Tetragonal TaMoCo6 from first principles

TaMoCo6 was built from TaCo3 (R-3m) by relaxing it anew from a structure of space group I4/mmm, then making a 1 + 1 superlattice of Ta and Ti (001) planes, then replacing Ti by Mo.

VASP relaxed the cell in r2SCAN, with PBE PAW potentials (Co, Mo_sv, Ta_pv), a 450 eV cutoff, Gaussian smearing of 0.1 eV. That geometry also served for PBEsol+SOC (VASP). A copy was also relaxed with PBEsol (VASP) and the machine-learned potential SevenNet-0.

Computing times, on virtual CPUs of a shared Intel Xeon server
Method | k-points | One run
r2SCAN (VASP) | 10×10×10 | 2.3 min on 8 CPUs
PBEsol (VASP) | 10×10×10 | 99 s on 2 CPUs
PBEsol+SOC (VASP) | 10×10×10 | 8.3 min on 4 CPUs
SevenNet-0 | n/a | under 1 s on 1 CPU
One run is the wall time to compute the 8-atom cell from scratch, at fixed geometry with those k-points, plus any analysis of its bands, orbitals and charges, which differs between methods.

The properties listed below are for a state with no moment on Co. Optical values are for the mean permittivity over polarisations, from direct transitions, broadened by 0.1 eV or more, and lack excitons, local fields and phonons. They have a k-mesh of their own (14×14×14), which can leave them a few per cent off. Free electrons have Gaussian fillings of 0.2 eV here, and an assumed damping of 0.1 eV. In tests on known metals, the reflectance of orange or red light was typically 5 points off, but up to 30 in coloured ones such as copper and gold. In tests on known crystals, the index and extinction at 193 nm were typically 0.1 off, and at times 0.6. The density of states is a broadened average over interpolated bands, and can be 20% or more from the value at the Fermi level itself.

Tetragonal, I4mm (No. 107), with a = 3.581 Å, c = 14.337 Å
Co 4b (0, 1/2, 0.0032), 4b (0, 1/2, 0.2464), 2a (0, 0, 0.3775), 2a (0, 0, 0.6225)
Mo 2a (0, 0, 0.1271)
Ta 2a (0, 0, 0.8738)

At 0 K, SevenNet-0 finds no imaginary vibration in a supercell of 32 atoms. In r2SCAN it is unstable against its elements.

Property | Method and value
Formation energy (eV/atom) | r2SCAN gives 0.079, PBEsol gives −0.143, SevenNet-0 gives −0.137
Volume per atom (Å³) | r2SCAN gives 11.49, PBEsol gives 11.35, SevenNet-0 gives 11.88
Reflectance at 589 nm (%) | r2SCAN gives 66.6, PBEsol gives 68.3
Refractive index at 589 nm | r2SCAN gives 4.85, PBEsol gives 4.44
Extinction coefficient at 193 nm | r2SCAN gives 2.42, PBEsol gives 2.43
Bulk modulus (GPa) | SevenNet-0 gives 244
Density of states at E_F (states/eV per atom) | r2SCAN gives 0.89, PBEsol gives 1.10, PBEsol+SOC gives 1.13

It has no band gap in r2SCAN, and the states at the Fermi level are mainly Co d.